Crystal record: Pb2ZnS2Se (I-4m2)

Pb2ZnS2Se was built from Cd2ZnS2Se (I-4m2; itself made from CdS by substitution) by replacing Cd by Pb.

How was it computed?
The geometry is from PBEsol (Quantum ESPRESSO, 45 Ry cutoff) under symmetry constraints. Single-point runs followed with the hybrid HSE06 (VASP). Values from the machine-learned potential PET-OMAD-S follow a separate relaxation.

Computing times, on virtual CPUs of a shared server
Method | k-points | One run
PBEsol (Quantum ESPRESSO) | 9×9×9 | 2.3 min on 8 CPUs
MS2 (VASP) | 9×9×9 | not given
HSE06 (VASP) | 5×5×5 | not given
PET-OMAD-S | n/a | under 1 s on 1 CPU
One run is the wall time to compute the 6-atom cell from scratch, at fixed geometry with those k-points, plus any analysis of its bands, orbitals and charges, which differs between methods.

A machine-learned potential finds that this structure, once disturbed, distorts and gains at least 85 meV per atom. The HSE06 k-mesh misses a band edge, which was reached by a step of 0.14 eV along the PBEsol bands. Spin-orbit coupling is left out of the properties listed below, though the crystal holds Pb. The formation energy's elemental references include the S8 molecule.

Where are the atoms?
The crystal is tetragonal (I-4m2). Its primitive cell in POSCAR format:
Pb2ZnS2Se
1.0
0 -4.1264 0
-4.1264 0 0
2.0632 -2.0632 -10.2141
S Zn Se Pb
2 1 1 2
Direct
0.4424 0.0576 0.1152
0.0576 0.4424 0.8848
0 0 0
0.75 0.75 0.5
0.6505 0.3495 0.699
0.3495 0.6505 0.301

Zn has 4 S at 2.38 Å; Pb has 2 S at 2.80 and 2 Se at 2.90 Å.

What is known of its stability?
At 0 K, PET-OMAD-S finds it unstable, with imaginary vibration at the zone centre (down to 38i cm⁻¹).

What does the calculation predict?
Property | Method and value
Band gap (eV) | PBEsol gives 0.03, HSE06 gives 0.50
Formation energy (eV/atom) | PBEsol gives −0.388, PET-OMAD-S gives −0.396
Volume per atom (Å³) | PBEsol gives 28.99, PET-OMAD-S gives 29.18